Sc3BiSe6 (P21/m)

This crystal was modelled from Sc3BiS6 (P21/m) by replacing S by Se.

Method
r2SCAN: meta-GGA DFT (VASP), gave the structure
HSE06: hybrid DFT (VASP), at the r2SCAN geometry
PBEsol: plane-wave DFT (VASP), relaxed for itself

Computing times, on virtual CPUs of a shared Intel Xeon server
Method | k-points | One run
r2SCAN (VASP) | 2×5×2 | 5.1 min on 4 CPUs
PBEsol (VASP) | 2×5×2 | 5.2 min on 2 CPUs
SCAN (VASP) | 2×5×2 | 9.1 min on 4 CPUs
v2-sregTM (VASP) | 2×5×2 | 4.3 min on 4 CPUs
r2SCANh (VASP) | 1×3×1 | 4.8 min on 4 CPUs
HSE06 (VASP) | 1×3×1 | 5.9 min on 4 CPUs
One run is the wall time to compute the 20-atom cell from scratch, at fixed geometry with those k-points, plus any analysis of its bands, orbitals and charges, which differs between methods.

Spin-orbit coupling is left out of the properties listed below, though the crystal holds Bi.

Structure
The crystal is monoclinic (P21/m). Its primitive cell in POSCAR format:
Sc3BiSe6
1.0
11.3412 0 -0.0009
0 3.9813 0
-3.8636 0 10.7372
Se Sc Bi
12 6 2
Direct
0.1234 0.75 0.9736
0.8766 0.25 0.0264
0.3899 0.75 0.5583
0.6101 0.25 0.4417
0.4827 0.75 0.1169
0.5173 0.25 0.8831
0.7228 0.75 0.7717
0.2772 0.25 0.2283
0.7954 0.75 0.2463
0.2046 0.25 0.7537
0.9204 0.75 0.5857
0.0796 0.25 0.4143
0.1596 0.75 0.5835
0.8404 0.25 0.4165
0.4397 0.75 0.3381
0.5603 0.25 0.6619
0.6679 0.75 0.9924
0.3321 0.25 0.0076
0.0262 0.75 0.1903
0.9738 0.25 0.8097

Properties
Band gap (eV): r2SCAN gives 1.44, HSE06 gives 1.94, PBEsol gives 1.04
Formation energy (eV/atom): r2SCAN gives −1.524, PBEsol gives −1.335
Volume per atom (Å³): r2SCAN gives 24.24, PBEsol gives 23.28
Harmonic-mean electron mass (m_e): r2SCAN gives 1.310

In r2SCAN the gap is nearly direct; the valence edge is mainly Se p; the conduction edge is mainly Sc d.

Stability
At 0 K, the machine-learned potential PET-OMat-S finds no imaginary vibration in a supercell of 80 atoms.